Relaxed structures: Hf2Ge

In Hf2Ge, one Hf atom in 16 was replaced by Sr or In. All runs used one cell of 24 atoms, in which the atoms and the lattice relaxed.

Hf2Ge (I4/mcm), relaxed in optB88-vdW (CP2K):
{"group": "I4/mcm", "cell": {"a": 6.635, "c": 5.32}, "sites": [["Ge", "4a", 0, 0, 0.25], ["Hf", "8h", 0.1548, 0.3452, 0.5]]}

Sr substituting for Hf in Hf2Ge (I4/mcm), 1 in 16, relaxed in r2SCAN (our DFT code):
{"group": "Imm2", "cell": {"a": 9.5, "b": 10.683, "c": 9.344}, "sites": [["Ge", "8e", 0.2433, 0.1282, 0.7497], ["Ge", "8e", 0.2495, 0.3754, 0.7532], ["Hf", "2a", 0, 0, 0.1567], ["Hf", "2a", 0, 0, 0.8441], ["Hf", "2b", 0, 0.5, 0.8348], ["Hf", "4c", 0.1509, 0, 0.4997], ["Hf", "4c", 0.1568, 0.5, 0.5036], ["Hf", "4d", 0, 0.2474, 0.3446], ["Hf", "4d", 0, 0.2534, 0.6562], ["Hf", "8e", 0.1557, 0.2433, 0.9989], ["Sr", "2b", 0, 0.5, 0.1491]]}

Sr substituting for Hf in Hf2Ge (I4/mcm), 1 in 16, relaxed in PBEsol (our DFT code):
{"group": "Imm2", "cell": {"a": 9.418, "b": 10.603, "c": 9.274}, "sites": [["Ge", "8e", 0.2434, 0.1279, 0.7497], ["Ge", "8e", 0.2497, 0.3754, 0.7532], ["Hf", "2a", 0, 0, 0.1572], ["Hf", "2a", 0, 0, 0.8446], ["Hf", "2b", 0, 0.5, 0.8344], ["Hf", "4c", 0.1513, 0, 0.4997], ["Hf", "4c", 0.1569, 0.5, 0.503], ["Hf", "4d", 0, 0.2476, 0.3447], ["Hf", "4d", 0, 0.2536, 0.6561], ["Hf", "8e", 0.1558, 0.2434, 0.9991], ["Sr", "2b", 0, 0.5, 0.1485]]}

Sr substituting for Hf in Hf2Ge (I4/mcm), 1 in 16, relaxed in r2SCAN+SOC (our DFT code):
{"group": "Imm2", "cell": {"a": 9.494, "b": 10.68, "c": 9.335}, "sites": [["Ge", "8e", 0.2432, 0.1282, 0.7497], ["Ge", "8e", 0.2495, 0.3754, 0.7533], ["Hf", "2a", 0, 0, 0.1567], ["Hf", "2a", 0, 0, 0.844], ["Hf", "2b", 0, 0.5, 0.8346], ["Hf", "4c", 0.151, 0, 0.4997], ["Hf", "4c", 0.1568, 0.5, 0.5036], ["Hf", "4d", 0, 0.2473, 0.3445], ["Hf", "4d", 0, 0.2534, 0.6563], ["Hf", "8e", 0.1559, 0.2432, 0.999], ["Sr", "2b", 0, 0.5, 0.1489]]}

Sr substituting for Hf in Hf2Ge (I4/mcm), 1 in 16, relaxed in HSEsol (our DFT code):
{"group": "Imm2", "cell": {"a": 9.452, "b": 10.59, "c": 9.293}, "sites": [["Ge", "8e", 0.2436, 0.1279, 0.7495], ["Ge", "8e", 0.2493, 0.3755, 0.7532], ["Hf", "2a", 0, 0, 0.1565], ["Hf", "2a", 0, 0, 0.8441], ["Hf", "2b", 0, 0.5, 0.8371], ["Hf", "4c", 0.1508, 0, 0.4995], ["Hf", "4c", 0.1561, 0.5, 0.5036], ["Hf", "4d", 0, 0.2478, 0.3444], ["Hf", "4d", 0, 0.2532, 0.6561], ["Hf", "8e", 0.1554, 0.2433, 0.9987], ["Sr", "2b", 0, 0.5, 0.1492]]}

Sr substituting for Hf in Hf2Ge (I4/mcm), 1 in 16, relaxed in HSE06 (our DFT code):
{"group": "Imm2", "cell": {"a": 9.537, "b": 10.678, "c": 9.378}, "sites": [["Ge", "8e", 0.2436, 0.1279, 0.7496], ["Ge", "8e", 0.2493, 0.3754, 0.7531], ["Hf", "2a", 0, 0, 0.1561], ["Hf", "2a", 0, 0, 0.844], ["Hf", "2b", 0, 0.5, 0.8362], ["Hf", "4c", 0.1507, 0, 0.4995], ["Hf", "4c", 0.1559, 0.5, 0.5038], ["Hf", "4d", 0, 0.2474, 0.3446], ["Hf", "4d", 0, 0.253, 0.6561], ["Hf", "8e", 0.1553, 0.2434, 0.9987], ["Sr", "2b", 0, 0.5, 0.15]]}

Sr substituting for Hf in Hf2Ge (I4/mcm), 1 in 16, relaxed in optB88-vdW (CP2K):
{"group": "Imm2", "cell": {"a": 9.542, "b": 10.779, "c": 9.385}, "sites": [["Ge", "8e", 0.243, 0.1282, 0.7497], ["Ge", "8e", 0.2498, 0.3753, 0.7535], ["Hf", "2a", 0, 0, 0.1563], ["Hf", "2a", 0, 0, 0.8449], ["Hf", "2b", 0, 0.5, 0.8325], ["Hf", "4c", 0.1507, 0, 0.4997], ["Hf", "4c", 0.1563, 0.5, 0.5035], ["Hf", "4d", 0, 0.2466, 0.3452], ["Hf", "4d", 0, 0.2536, 0.6559], ["Hf", "8e", 0.1554, 0.2428, 0.9992], ["Sr", "2b", 0, 0.5, 0.1485]]}

In substituting for Hf in Hf2Ge (I4/mcm), 1 in 16, relaxed in r2SCAN (our DFT code):
{"group": "Imm2", "cell": {"a": 9.457, "b": 10.573, "c": 9.271}, "sites": [["Ge", "8e", 0.2411, 0.1282, 0.7525], ["Ge", "8e", 0.2499, 0.3756, 0.7511], ["Hf", "2a", 0, 0, 0.1572], ["Hf", "2a", 0, 0, 0.8456], ["Hf", "2b", 0, 0.5, 0.8363], ["Hf", "4c", 0.1516, 0, 0.4997], ["Hf", "4c", 0.1557, 0.5, 0.5], ["Hf", "4d", 0, 0.2508, 0.3413], ["Hf", "4d", 0, 0.2537, 0.6547], ["Hf", "8e", 0.1553, 0.2506, 0.0016], ["In", "2b", 0, 0.5, 0.1483]]}

In substituting for Hf in Hf2Ge (I4/mcm), 1 in 16, relaxed in PBEsol (our DFT code):
{"group": "Imm2", "cell": {"a": 9.373, "b": 10.504, "c": 9.212}, "sites": [["Ge", "8e", 0.2412, 0.128, 0.753], ["Ge", "8e", 0.25, 0.3756, 0.7508], ["Hf", "2a", 0, 0, 0.1576], ["Hf", "2a", 0, 0, 0.8462], ["Hf", "2b", 0, 0.5, 0.8353], ["Hf", "4c", 0.1519, 0, 0.4996], ["Hf", "4c", 0.1558, 0.5, 0.5001], ["Hf", "4d", 0, 0.2506, 0.3416], ["Hf", "4d", 0, 0.2537, 0.6544], ["Hf", "8e", 0.1553, 0.2509, 0.0016], ["In", "2b", 0, 0.5, 0.1476]]}

In substituting for Hf in Hf2Ge (I4/mcm), 1 in 16, relaxed in r2SCAN+SOC (our DFT code):
{"group": "Imm2", "cell": {"a": 9.449, "b": 10.568, "c": 9.263}, "sites": [["Ge", "8e", 0.2411, 0.1282, 0.7525], ["Ge", "8e", 0.2499, 0.3756, 0.7512], ["Hf", "2a", 0, 0, 0.1573], ["Hf", "2a", 0, 0, 0.8454], ["Hf", "2b", 0, 0.5, 0.8361], ["Hf", "4c", 0.1517, 0, 0.4998], ["Hf", "4c", 0.1558, 0.5, 0.5], ["Hf", "4d", 0, 0.2508, 0.3411], ["Hf", "4d", 0, 0.2537, 0.6548], ["Hf", "8e", 0.1554, 0.2505, 0.0017], ["In", "2b", 0, 0.5, 0.1482]]}

In substituting for Hf in Hf2Ge (I4/mcm), 1 in 16, relaxed in HSEsol (our DFT code):
{"group": "Imm2", "cell": {"a": 9.408, "b": 10.482, "c": 9.227}, "sites": [["Ge", "8e", 0.2412, 0.1281, 0.7524], ["Ge", "8e", 0.2498, 0.3756, 0.7511], ["Hf", "2a", 0, 0, 0.1569], ["Hf", "2a", 0, 0, 0.8457], ["Hf", "2b", 0, 0.5, 0.8372], ["Hf", "4c", 0.1514, 0, 0.4995], ["Hf", "4c", 0.1555, 0.5, 0.5], ["Hf", "4d", 0, 0.2508, 0.3414], ["Hf", "4d", 0, 0.2536, 0.6548], ["Hf", "8e", 0.1552, 0.2506, 0.0015], ["In", "2b", 0, 0.5, 0.1487]]}

In substituting for Hf in Hf2Ge (I4/mcm), 1 in 16, relaxed in HSE06 (our DFT code):
{"group": "Imm2", "cell": {"a": 9.495, "b": 10.57, "c": 9.3}, "sites": [["Ge", "8e", 0.2411, 0.1281, 0.7522], ["Ge", "8e", 0.2498, 0.3756, 0.7513], ["Hf", "2a", 0, 0, 0.1568], ["Hf", "2a", 0, 0, 0.8454], ["Hf", "2b", 0, 0.5, 0.8373], ["Hf", "4c", 0.1513, 0, 0.4995], ["Hf", "4c", 0.1555, 0.5, 0.5001], ["Hf", "4d", 0, 0.2509, 0.3414], ["Hf", "4d", 0, 0.2536, 0.6551], ["Hf", "8e", 0.1552, 0.2504, 0.0015], ["In", "2b", 0, 0.5, 0.1485]]}

In substituting for Hf in Hf2Ge (I4/mcm), 1 in 16, relaxed in optB88-vdW (CP2K):
{"group": "Imm2", "cell": {"a": 9.509, "b": 10.676, "c": 9.307}, "sites": [["Ge", "8e", 0.2398, 0.1285, 0.7531], ["Ge", "8e", 0.2499, 0.3757, 0.7513], ["Hf", "2a", 0, 0, 0.1574], ["Hf", "2a", 0, 0, 0.8461], ["Hf", "2b", 0, 0.5, 0.8342], ["Hf", "4c", 0.1514, 0, 0.4999], ["Hf", "4c", 0.1551, 0.5, 0.5], ["Hf", "4d", 0, 0.2508, 0.3413], ["Hf", "4d", 0, 0.2541, 0.654], ["Hf", "8e", 0.1548, 0.2503, 0.0021], ["In", "2b", 0, 0.5, 0.1456]]}
